Crystal record: Zr2YSe4 (P2/m)

Zr2YSe4 was modelled from Zr2InSe4 (P2/m) by replacing In by Y.

Method
The geometry is from r2SCAN (VASP, 450 eV cutoff) under symmetry constraints. Values from PBEsol (VASP) and the machine-learned potential MACE-MPA-0 follow a separate relaxation.

Computing times, on virtual CPUs of a shared Intel Xeon server
Method | k-points | One run
r2SCAN (VASP) | 6×9×4 | 3.5 min on 4 CPUs
PBEsol (VASP) | 6×9×4 | 2.9 min on 2 CPUs
MGGAC (VASP) | 6×9×4 | 6 min on 2 CPUs
MACE-MPA-0 | n/a | under 1 s on 1 CPU
One run is the wall time to compute the 7-atom cell from scratch, at fixed geometry with those k-points, plus any analysis of its bands, orbitals and charges, which differs between methods.

The density of states is a broadened average over interpolated bands, and can be 20% or more from the value at the Fermi level itself.

Structure
The crystal is monoclinic (P2/m). Its primitive cell in POSCAR format:
Zr2YSe4
1.0
6.4968 0 0.0397
0 3.8156 0
-0.1981 0 6.9399
Se Zr Y
4 2 1
Direct
0.3362 0 0.2634
0.6638 0 0.7366
0.1739 0.5 0.7436
0.8261 0.5 0.2564
0 0 0.5
0.5 0.5 0.5
0 0 0

Properties
Formation energy (eV/atom): r2SCAN gives −1.703, PBEsol gives −1.523, MACE-MPA-0 gives −1.475
Volume per atom (Å³): r2SCAN gives 24.58, PBEsol gives 23.67, MACE-MPA-0 gives 24.92
Bulk modulus (GPa): MACE-MPA-0 gives 65
Density of states at E_F (states/eV per atom): r2SCAN gives 0.52, PBEsol gives 0.48

It has no band gap in r2SCAN, and the states at the Fermi level are mainly Zr d. The tight-binding model GFN1-xTB disagrees on the density of states at E_F, giving 4.09 states/eV per atom.

Stability
At 0 K, MACE-MPA-0 finds it unstable, with imaginary vibration at the zone centre (down to 34i cm⁻¹).